Mn4SnSe8 (R-3m)

The starting structure is a calculated one from the Alexandria database (agm006065515).

The geometry is from r2SCAN (VASP, 500 eV cutoff) under symmetry constraints. Values from PBEsol (GPAW) follow a separate relaxation.

Computing times, on virtual CPUs of a shared Intel Xeon server
Method | k-points | One run
r2SCAN (VASP) | 6×6×6 | not given
r2SCAN (GPAW) | 6×6×6 | 19 min on 8 CPUs
PBEsol (GPAW) | 6×6×6 | 6.2 min on 8 CPUs
rMS-RPBEl (VASP) | 6×6×6 | not given
HSE06 (VASP) | 3×3×3 | not given
One run is the wall time to compute the 13-atom cell from scratch, at fixed geometry with those k-points, plus any analysis of its bands, orbitals and charges, which differs between methods.

r2SCAN tends to overstate a metal's moments. The formation energy's elemental references include antiferromagnetic fcc Mn. The density of states is a broadened average over interpolated bands, and can be 20% or more from the value at the Fermi level itself. The spins were started parallel.

Formation energy (eV/atom): r2SCAN gives −0.661, PBEsol gives −0.389
Spin moment per atom (μB): r2SCAN gives 1.08, PBEsol gives 0.89
Volume per atom (Å³): r2SCAN gives 24.05, PBEsol gives 22.47
Density of states within 0.4 eV of E_F (states/eV per atom): r2SCAN gives 0.35, PBEsol gives 0.62

It has no band gap in r2SCAN, and the states at the Fermi level are mainly Se p and Mn d.

The crystal is trigonal, R-3m (No. 166, hexagonal axes), with a = 7.356 Å, c = 20.016 Å. Its sites are Mn 3a (0, 0, 0), 9e (0, 1/2, 0); Se 6c (0, 0, 0.2653), 18h (0.1683, 0.3366, 0.0713); Sn 3b (0, 0, 1/2).